Relaxed structures: Hg7Al

In Hg7Al, every Hg atom was replaced by Cu, Zn, Ag or Pt. Each began in the structure of Hg7Al, and the atoms and the lattice relaxed within its symmetry.

Hg7Al (Fm-3m), unstable to distortion according to a learned potential, relaxed in PBEsol (our DFT code):
{"group": "Fm-3m", "cell": {"a": 8.923}, "sites": [["Al", "4b", 0, 0, 0.5], ["Hg", "4a", 0, 0, 0], ["Hg", "24d", 0, 0.25, 0.25]]}

Hg7Al (Fm-3m), unstable to distortion according to a learned potential, relaxed in SG4 (VASP):
{"group": "Fm-3m", "cell": {"a": 8.907}, "sites": [["Al", "4b", 0, 0, 0.5], ["Hg", "4a", 0, 0, 0], ["Hg", "24d", 0, 0.25, 0.25]]}

Hg7Al (Fm-3m), unstable to distortion according to a learned potential, relaxed in HSE06 (our DFT code):
{"group": "Fm-3m", "cell": {"a": 9.222}, "sites": [["Al", "4b", 0, 0, 0.5], ["Hg", "4a", 0, 0, 0], ["Hg", "24d", 0, 0.25, 0.25]]}

Hg7Al (Fm-3m), unstable to distortion according to a learned potential, relaxed in HISS (our DFT code):
{"group": "Fm-3m", "cell": {"a": 9.073}, "sites": [["Al", "4b", 0, 0, 0.5], ["Hg", "4a", 0, 0, 0], ["Hg", "24d", 0, 0.25, 0.25]]}

Cu7Al (Fm-3m), relaxed in r2SCAN (our DFT code):
{"group": "Fm-3m", "cell": {"a": 7.223}, "sites": [["Al", "4b", 0, 0, 0.5], ["Cu", "4a", 0, 0, 0], ["Cu", "24d", 0, 0.25, 0.25]]}

Cu7Al (Fm-3m), relaxed in PBEsol (our DFT code):
{"group": "Fm-3m", "cell": {"a": 7.199}, "sites": [["Al", "4b", 0, 0, 0.5], ["Cu", "4a", 0, 0, 0], ["Cu", "24d", 0, 0.25, 0.25]]}

Cu7Al (Fm-3m), relaxed in SG4 (VASP):
{"group": "Fm-3m", "cell": {"a": 7.212}, "sites": [["Al", "4b", 0, 0, 0.5], ["Cu", "4a", 0, 0, 0], ["Cu", "24d", 0, 0.25, 0.25]]}

Cu7Al (Fm-3m), relaxed in r2SCAN+SOC (our DFT code):
{"group": "Fm-3m", "cell": {"a": 7.222}, "sites": [["Al", "4b", 0, 0, 0.5], ["Cu", "4a", 0, 0, 0], ["Cu", "24d", 0, 0.25, 0.25]]}

Cu7Al (Fm-3m), relaxed in HSE06 (our DFT code):
{"group": "Fm-3m", "cell": {"a": 7.315}, "sites": [["Al", "4b", 0, 0, 0.5], ["Cu", "4a", 0, 0, 0], ["Cu", "24d", 0, 0.25, 0.25]]}

Cu7Al (Fm-3m), relaxed in HISS (our DFT code):
{"group": "Fm-3m", "cell": {"a": 7.304}, "sites": [["Al", "4b", 0, 0, 0.5], ["Cu", "4a", 0, 0, 0], ["Cu", "24d", 0, 0.25, 0.25]]}

Zn7Al (Fm-3m), relaxed in PBEsol (our DFT code):
{"group": "Fm-3m", "cell": {"a": 7.734}, "sites": [["Al", "4b", 0, 0, 0.5], ["Zn", "4a", 0, 0, 0], ["Zn", "24d", 0, 0.25, 0.25]]}

Zn7Al (Fm-3m), relaxed in SG4 (VASP):
{"group": "Fm-3m", "cell": {"a": 7.745}, "sites": [["Al", "4b", 0, 0, 0.5], ["Zn", "4a", 0, 0, 0], ["Zn", "24d", 0, 0.25, 0.25]]}

Zn7Al (Fm-3m), relaxed in r2SCAN+SOC (our DFT code):
{"group": "Fm-3m", "cell": {"a": 7.759}, "sites": [["Al", "4b", 0, 0, 0.5], ["Zn", "4a", 0, 0, 0], ["Zn", "24d", 0, 0.25, 0.25]]}

Zn7Al (Fm-3m), relaxed in HSE06 (our DFT code):
{"group": "Fm-3m", "cell": {"a": 7.916}, "sites": [["Al", "4b", 0, 0, 0.5], ["Zn", "4a", 0, 0, 0], ["Zn", "24d", 0, 0.25, 0.25]]}

Zn7Al (Fm-3m), relaxed in HISS (our DFT code):
{"group": "Fm-3m", "cell": {"a": 7.868}, "sites": [["Al", "4b", 0, 0, 0.5], ["Zn", "4a", 0, 0, 0], ["Zn", "24d", 0, 0.25, 0.25]]}

Ag7Al (Fm-3m), relaxed in PBEsol (our DFT code):
{"group": "Fm-3m", "cell": {"a": 8.075}, "sites": [["Ag", "4a", 0, 0, 0], ["Ag", "24d", 0, 0.25, 0.25], ["Al", "4b", 0, 0, 0.5]]}

Ag7Al (Fm-3m), relaxed in SG4 (VASP):
{"group": "Fm-3m", "cell": {"a": 8.074}, "sites": [["Ag", "4a", 0, 0, 0], ["Ag", "24d", 0, 0.25, 0.25], ["Al", "4b", 0, 0, 0.5]]}

Ag7Al (Fm-3m), relaxed in r2SCAN+SOC (our DFT code):
{"group": "Fm-3m", "cell": {"a": 8.162}, "sites": [["Ag", "4a", 0, 0, 0], ["Ag", "24d", 0, 0.25, 0.25], ["Al", "4b", 0, 0, 0.5]]}

Ag7Al (Fm-3m), relaxed in HSE06 (our DFT code):
{"group": "Fm-3m", "cell": {"a": 8.213}, "sites": [["Ag", "4a", 0, 0, 0], ["Ag", "24d", 0, 0.25, 0.25], ["Al", "4b", 0, 0, 0.5]]}

Ag7Al (Fm-3m), relaxed in HISS (our DFT code):
{"group": "Fm-3m", "cell": {"a": 8.211}, "sites": [["Ag", "4a", 0, 0, 0], ["Ag", "24d", 0, 0.25, 0.25], ["Al", "4b", 0, 0, 0.5]]}

Pt7Al (Fm-3m), relaxed in SG4 (VASP):
{"group": "Fm-3m", "cell": {"a": 7.789}, "sites": [["Al", "4b", 0, 0, 0.5], ["Pt", "4a", 0, 0, 0], ["Pt", "24d", 0, 0.25, 0.25]]}

Pt7Al (Fm-3m), relaxed in HISS (our DFT code):
{"group": "Fm-3m", "cell": {"a": 7.796}, "sites": [["Al", "4b", 0, 0, 0.5], ["Pt", "4a", 0, 0, 0], ["Pt", "24d", 0, 0.25, 0.25]]}

Pt7Al (Fm-3m), held on the lattice of Hg7Al, relaxed in r2SCAN (our DFT code):
{"group": "Fm-3m", "cell": {"a": 9.259}, "sites": [["Al", "4b", 0, 0, 0.5], ["Pt", "4a", 0, 0, 0], ["Pt", "24d", 0, 0.25, 0.25]]}

Pt7Al (Fm-3m), held on the lattice of Hg7Al, relaxed in PBEsol (our DFT code):
{"group": "Fm-3m", "cell": {"a": 8.923}, "sites": [["Al", "4b", 0, 0, 0.5], ["Pt", "4a", 0, 0, 0], ["Pt", "24d", 0, 0.25, 0.25]]}

Pt7Al (Fm-3m), held on the lattice of Hg7Al, relaxed in SG4 (VASP):
{"group": "Fm-3m", "cell": {"a": 8.907}, "sites": [["Al", "4b", 0, 0, 0.5], ["Pt", "4a", 0, 0, 0], ["Pt", "24d", 0, 0.25, 0.25]]}

Pt7Al (Fm-3m), held on the lattice of Hg7Al, relaxed in r2SCAN+SOC (our DFT code):
{"group": "Fm-3m", "cell": {"a": 9.056}, "sites": [["Al", "4b", 0, 0, 0.5], ["Pt", "4a", 0, 0, 0], ["Pt", "24d", 0, 0.25, 0.25]]}

Pt7Al (Fm-3m), held on the lattice of Hg7Al, relaxed in HSE06 (our DFT code):
{"group": "Fm-3m", "cell": {"a": 9.255}, "sites": [["Al", "4b", 0, 0, 0.5], ["Pt", "4a", 0, 0, 0], ["Pt", "24d", 0, 0.25, 0.25]]}

Pt7Al (Fm-3m), held on the lattice of Hg7Al, relaxed in HISS (our DFT code):
{"group": "Fm-3m", "cell": {"a": 9.075}, "sites": [["Al", "4b", 0, 0, 0.5], ["Pt", "4a", 0, 0, 0], ["Pt", "24d", 0, 0.25, 0.25]]}
